Crystal record: RuNiSi (Pnma)

RuNiSi was built from CoNiSi (Pnma) by replacing Co by Ru.

How was it computed?
Structure relaxed by r2SCAN in our DFT code. Relaxed separately: the hybrid HSE06 (our DFT code), PBEsol (our DFT code) and the machine-learned potential MACE-MPA-0.

Computing times, on virtual CPUs of a shared AMD EPYC server
Method | k-points | One run
r2SCAN (our DFT code) | 6×8×4 | 86 s on 1 CPU
PBEsol (our DFT code) | 6×8×4 | 64 s on 1 CPU
r2SCAN-L (VASP) | 6×8×4 | not given
r2SCAN (our DFT code, second run) | 6×8×4 | 59 s on 1 CPU
HSE06 (our DFT code) | 6×8×4 | 1.8 min on 8 CPUs
MACE-MPA-0 | n/a | under 1 s on 1 CPU
One run is the wall time to compute the 12-atom cell from scratch, at fixed geometry with those k-points, plus any analysis of its bands, orbitals and charges, which differs between methods.

The properties listed below are for a state with no moment on Ni. HSE06 tends to make a metal's bands too wide and its moments too large, so a GGA is often nearer to measurement. The density of states is a broadened average over interpolated bands, and can be 20% or more from the value at the Fermi level itself.

Where are the atoms?
The crystal is orthorhombic (Pnma). Its primitive cell in extended XYZ format, in Å:
12
Lattice="5.5022 0 0 0 3.708 0 0 0 6.9616" pbc="T T T"
Si 4.111 0.927 2.653
Si 1.391 2.781 4.309
Si 4.142 2.781 6.134
Si 1.36 0.927 0.828
Ru 2.902 0.927 4.793
Ru 2.6 2.781 2.168
Ru 5.351 2.781 1.313
Ru 0.151 0.927 5.649
Ni 3.589 0.927 0.431
Ni 1.914 2.781 6.53
Ni 4.665 2.781 3.912
Ni 0.837 0.927 3.05

What is known of its stability?
At 0 K, PBEsol finds no imaginary vibration at the zone centre.

What does the calculation predict?
Property | r2SCAN | HSE06 | PBEsol | MACE-MPA-0
Formation energy (eV/atom) | −0.528 | −0.593 | −0.575 | −0.545
Volume per atom (Å³) | 11.84 | 11.68 | 11.76 | 11.93
Bulk modulus (GPa) | 258 | n/a | 261 | 237
Density of states within 0.4 eV of E_F (states/eV per atom) | 0.77 | 0.45 | 0.79 | n/a
Shear modulus (GPa) | 103 | n/a | 101 | 105
Debye temperature from elasticity (K) | 502 | n/a | 496 | 506

It has no band gap in r2SCAN, and the states at the Fermi level are mainly Ru d and Ni d. It has none in HSE06 either.